Trigonal SrCaIrRh3 from first principles

SrCaIrRh3 was modelled from Ca2IrRh3 (R-3m) by replacing 50% of the Ca by Sr in an ordered pattern.

r2SCAN: meta-GGA DFT (VASP), gave the structure
PBEsol: plane-wave DFT (GPAW), relaxed for itself
PET-MAD-S 1.6: machine-learned potential, relaxed for itself
vdW-DF3-opt2: plane-wave DFT (Quantum ESPRESSO), at the r2SCAN geometry

Computing times, on virtual CPUs of a shared Intel Xeon server
Method | k-points | One run
r2SCAN (VASP) | 9×9×9 | not given
r2SCAN (GPAW) | 9×9×9 | 3.7 min on 8 CPUs
PBEsol (GPAW) | 9×9×9 | 3 min on 2 CPUs
vdW-DF3-opt2 (Quantum ESPRESSO) | 9×9×9 | not given
LAK (VASP) | 9×9×9 | not given
PET-MAD-S 1.6 | n/a | under 1 s on 1 CPU
PBEsol+DMFT (w2dynamics) | 8×8×8 | not given
One run is the wall time to compute the 6-atom cell from scratch, at fixed geometry with those k-points, plus any analysis of its bands, orbitals and charges, which differs between methods. DMFT's k-points and times are for primitive cells, which can have fewer atoms, and one run covers its bands and all the iterations of its loop.

vdW-DF3-opt2 is a nonlocal van der Waals functional of the third generation, whose exchange and kernel were fitted together to molecular dimers. The density of states is a broadened average over interpolated bands, and can be 20% or more from the value at the Fermi level itself.

The crystal is trigonal (R3m). Its primitive cell in POSCAR format:
SrCaIrRh3
1.0
-2.5921 -3.8058 2.7117
-5.3438 0.0005 0
-2.5921 -3.8058 -2.7117
Sr Ca Rh Ir
1 1 3 1
Direct
0.3745 0.3745 0.3745
0.6261 0.6261 0.6261
0.999 0.999 0.5013
0.5013 0.999 0.999
0.999 0.5013 0.999
0.0002 0.0002 0.0002

Property | Method and value
Formation energy (eV/atom) | r2SCAN gives −0.373, PBEsol gives −0.287, PET-MAD-S 1.6 gives −0.377
Volume per atom (Å³) | r2SCAN gives 18.38, PBEsol gives 18.03, PET-MAD-S 1.6 gives 18.37
Bulk modulus (GPa) | PET-MAD-S 1.6 gives 128
Density of states at E_F (states/eV per atom) | r2SCAN gives 0.96, PBEsol gives 1.06, vdW-DF3-opt2 gives 1.05

It has no band gap in r2SCAN, and the states at the Fermi level are mainly Rh d and Ir d. Dynamical mean-field theory (PBEsol+DMFT in w2dynamics; U = 4.5 eV and J = 0.67 eV on Rh d) describes the paramagnet at 600 K. Such results depend on U and J. The paramagnet is a Fermi liquid. It has a mass enhancement of 1.2 and no large unscreened d moment.

At 0 K, PET-MAD-S 1.6 finds no imaginary vibration in a supercell of 48 atoms.